MgZr2C (R-3m)

This crystal was built from MgTi2C (R-3m) by replacing Ti by Zr.

r2SCAN: meta-GGA DFT (our DFT code), gave the structure
HSE06: hybrid DFT (our DFT code), relaxed for itself

Computing times, on virtual CPUs of a shared AMD EPYC server
Method | k-points | One run
r2SCAN (our DFT code) | 13×13×13 | 71 s on 1 CPU
r2SCAN+SOC (our DFT code) | 13×13×13 | 95 s on 1 CPU
HSEsol (our DFT code) | 11×11×11 | 22 s on 8 CPUs
HSE06 (our DFT code) | 11×11×11 | 26 s on 8 CPUs
RPA@r2SCAN (VASP) | n/a | not given
One run is the wall time to compute the 4-atom cell from scratch, at fixed geometry with those k-points, plus any analysis of its bands, orbitals and charges, which differs between methods. The RPA's time for a cell covers about twenty starts of its program, on the primitive cell and several k-meshes, which count as one run.

The formation energy's elemental references include diamond-cubic C. The plasma energy is the unscreened one, from the bands' slopes on the Fermi surface, which was sampled on a fine grid of its own, and not on the k-mesh. It is not the plasmon's energy, which is shifted by transitions between bands. Among metals that have been measured, Drude fits to optical data mostly come within 10% of such values for simple and noble metals. They are up to about 40% lower for transition metals and their compounds, and lower still for strongly correlated ones. The mean over directions is a root mean square. The resistivity is only the part that phonons cause in a perfect, ordered crystal, by the Boltzmann equation with harmonic phonons and no thermal expansion. In tests, half of 74 compounds measured 1.1 to 2 times r2SCAN's value, or 1.2 to 2.1 times PBEsol's, in part from their defects. A quarter measured more, carbides often several times as much, and a few about a third less than was computed. The mean over directions is the inverse of the mean conductivity, and is near a polycrystal's value. HSE06 tends to make a metal's bands too wide and its moments too large, so a GGA is often nearer to measurement.

{"space_group": "R-3m (No. 166, hexagonal axes)", "abc_angstrom": [3.326, 3.326, 23.62], "angles": [90, 90, 120], "sites": [["C", "3b", 0, 0, 0.5], ["Mg", "3a", 0, 0, 0], ["Zr", "6c", 0, 0, 0.2195]]}

At 0 K, r2SCAN finds no imaginary vibration in a supercell of 500 atoms. The RPA's numerical error is about 5 meV per atom in a crystal with a clear gap and 15 in one without, or at times three times that, so it doesn't resolve smaller differences. In RPA@r2SCAN (VASP), at the r2SCAN geometry, this crystal's formation energy from the elements is −0.552 eV/atom.

Property | Method and value
Formation energy (eV/atom) | r2SCAN gives −0.596, HSE06 gives −0.599
Volume per atom (Å³) | r2SCAN gives 18.86, HSE06 gives 18.71
Resistivity from phonons at 300 K (mean over directions), in μΩ cm | r2SCAN gives 23.8
Drude plasma energy (mean over directions), in eV | r2SCAN gives 3.11

It has no band gap in r2SCAN, and the states at the Fermi level are mainly Zr d. It has none in HSEsol or HSE06 either.